Crystal record: La2NiCuSi4 (Amm2)

The starting structure is a calculated one from the Open Quantum Materials Database.

r2SCAN: meta-GGA DFT (VASP), gave the structure
PBEsol: plane-wave DFT (VASP), relaxed for itself
MACE-MPA-0: machine-learned potential, relaxed for itself

Computing times, on virtual CPUs of a shared Intel Xeon server
Method | k-points | One run
r2SCAN (VASP) | 9×9×9 | not given
r2SCAN (GPAW) | 9×9×9 | 62 min on 8 CPUs
PBEsol (VASP) | 9×9×9 | not given
MACE-MPA-0 | n/a | under 1 s on 1 CPU
PBEsol+DMFT (w2dynamics) | 8×8×8 | not given
One run is the wall time to compute the 8-atom cell from scratch, at fixed geometry with those k-points, plus any analysis of its bands, orbitals and charges, which differs between methods. DMFT's k-points and times are for primitive cells, which can have fewer atoms, and one run covers its bands and all the iterations of its loop.

The properties listed below are for a state with no moment on Ni. The density of states is a broadened average over interpolated bands, and can be 20% or more from the value at the Fermi level itself.

data_La2NiCuSi4
_symmetry_space_group_name_H-M 'Amm2'
_symmetry_Int_Tables_number 38
_cell_length_a 4.101
_cell_length_b 4.25
_cell_length_c 16.807
_cell_angle_alpha 90
_cell_angle_beta 90
_cell_angle_gamma 90
loop_
_atom_site_label
_atom_site_fract_x
_atom_site_fract_y
_atom_site_fract_z
Si1 0 0 0.3549
Si2 0 0 0.6507
Si3 0.5 0 0.5724
Si4 0.5 0 0.8559
Ni1 0 0 0.7915
Cu1 0.5 0 0.4307
La1 0 0 0.9995
La2 0.5 0 0.2126

Formation energy (eV/atom): r2SCAN gives −0.753, PBEsol gives −0.788, MACE-MPA-0 gives −0.726
Volume per atom (Å³): r2SCAN gives 18.31, PBEsol gives 17.81, MACE-MPA-0 gives 18.48
Bulk modulus (GPa): MACE-MPA-0 gives 91
Density of states at E_F (states/eV per atom): r2SCAN gives 0.27, PBEsol gives 0.28

It has no band gap in r2SCAN. Dynamical mean-field theory (PBEsol+DMFT in w2dynamics; U = 8.5 eV and J = 0.93 eV on Ni d; no 4f states) describes the paramagnet at 600 K. Such results depend on U and J. The paramagnet is a Fermi liquid. It has a mass enhancement of 1.0 and no large unscreened d moment.

At 0 K, MACE-MPA-0 finds no imaginary vibration in a supercell of 32 atoms.